Relaxed structures: InGaBi2

Films of InGaBi2 with (11-20) faces were cut to different thicknesses. Each has the bulk's composition, and bare surfaces. Indices refer to the conventional cell of the ordered crystal (R-3m). On the cubic axes of the simpler crystal in which Ga and In aren't told apart, (11-20) is of the type {110}. The in-plane lattice was held at the bulk's, and all atoms relaxed.

InGaBi2 (R-3m), relaxed in PBE (GPAW):
{"group": "R-3m", "cell": {"a": 4.31, "c": 21.719}, "sites": [["Bi", "6c", 0, 0, 0.2577], ["Ga", "3a", 0, 0, 0], ["In", "3b", 0, 0, 0.5]]}

InGaBi2 (R-3m), relaxed in WC (SIESTA):
{"group": "R-3m", "cell": {"a": 4.297, "c": 21.129}, "sites": [["Bi", "6c", 0, 0, 0.2567], ["Ga", "3a", 0, 0, 0], ["In", "3b", 0, 0, 0.5]]}

The (11-20) surface of InGaBi2 (R-3m), 4.3 Å film, relaxed in PBE (GPAW):
8
Lattice="7.6852 -0.0587 0 -2.3522 7.067 0 0 0 15.1351" pbc="T T F"
Bi 0.983 1.739 6.133
Bi 4.35 5.27 6.133
Ga -1.176 3.534 7.007
In 3.843 -0.029 7.326
In 2.667 3.504 7.809
Ga 0 0 8.128
Bi 5.526 1.736 9.002
Bi -0.193 5.272 9.002

The (11-20) surface of InGaBi2 (R-3m), 4.3 Å film, relaxed in WC (SIESTA):
8
Lattice="7.4727 -0.1266 0 -2.3497 7.0593 0 0 0 15.1351" pbc="T T F"
Bi 1.059 1.671 6.219
Bi 4.064 5.261 6.219
Ga -1.175 3.53 6.906
In 3.736 -0.063 7.04
In 2.562 3.466 8.095
Ga 0 0 8.229
Bi 5.239 1.732 8.916
Bi -0.116 5.201 8.916

The (11-20) surface of InGaBi2 (R-3m), 6.4 Å film, relaxed in PBE (GPAW):
12
Lattice="7.6852 -0.0587 0 -2.3522 7.067 0 0 0 17.2703" pbc="T T F"
Bi 0.803 1.357 6.219
Bi 4.53 5.651 6.219
In 3.843 -0.029 6.367
Ga -1.176 3.534 6.817
Ga 0 0 8.635
Bi 5.047 1.763 8.635
In 2.667 3.504 8.635
Bi 0.286 5.246 8.635
Ga -1.176 3.534 10.454
In 3.843 -0.029 10.903
Bi 0.803 1.357 11.051
Bi 4.53 5.651 11.051

The (11-20) surface of InGaBi2 (R-3m), 6.4 Å film, relaxed in WC (SIESTA):
12
Lattice="7.4727 -0.1266 0 -2.3497 7.0593 0 0 0 17.2703" pbc="T T F"
Bi 0.84 1.338 6.234
Bi 4.283 5.595 6.234
In 3.736 -0.063 6.46
Ga -1.175 3.53 6.737
Ga 0 0 8.635
Bi 4.942 1.724 8.635
In 2.562 3.466 8.635
Bi 0.181 5.208 8.635
Ga -1.175 3.53 10.533
In 3.736 -0.063 10.81
Bi 0.84 1.338 11.036
Bi 4.283 5.595 11.036

The (11-20) surface of InGaBi2 (R-3m), 8.5 Å film, relaxed in PBE (GPAW):
16
Lattice="7.6852 -0.0587 0 -2.3522 7.067 0 0 0 19.4054" pbc="T T F"
In 3.843 -0.029 6.085
Bi 0.874 1.385 6.52
Bi 4.459 5.623 6.52
Ga -1.176 3.534 6.672
Bi 5.223 1.555 8.446
In 2.667 3.504 8.449
Bi 0.11 5.453 8.446
Ga 0 0 9.083
Ga -1.176 3.534 10.322
In 3.843 -0.029 10.956
Bi 1.286 1.92 10.96
Bi 4.047 5.089 10.96
Ga 0 0 12.734
Bi 5.635 2.09 12.885
Bi -0.302 4.918 12.885
In 2.667 3.504 13.32

The (11-20) surface of InGaBi2 (R-3m), 8.5 Å film, relaxed in WC (SIESTA):
16
Lattice="7.4727 -0.1266 0 -2.3497 7.0593 0 0 0 19.4054" pbc="T T F"
In 3.736 -0.063 6.126
Bi 0.88 1.433 6.533
Bi 4.243 5.5 6.533
Ga -1.175 3.53 6.753
In 2.562 3.466 8.327
Bi 5.023 1.467 8.524
Bi 0.1 5.465 8.524
Ga 0 0 9.019
Ga -1.175 3.53 10.386
Bi 1.275 1.936 10.881
Bi 3.848 4.997 10.881
In 3.736 -0.063 11.078
Ga 0 0 12.652
Bi 5.418 1.97 12.873
Bi -0.294 4.963 12.873
In 2.562 3.466 13.28
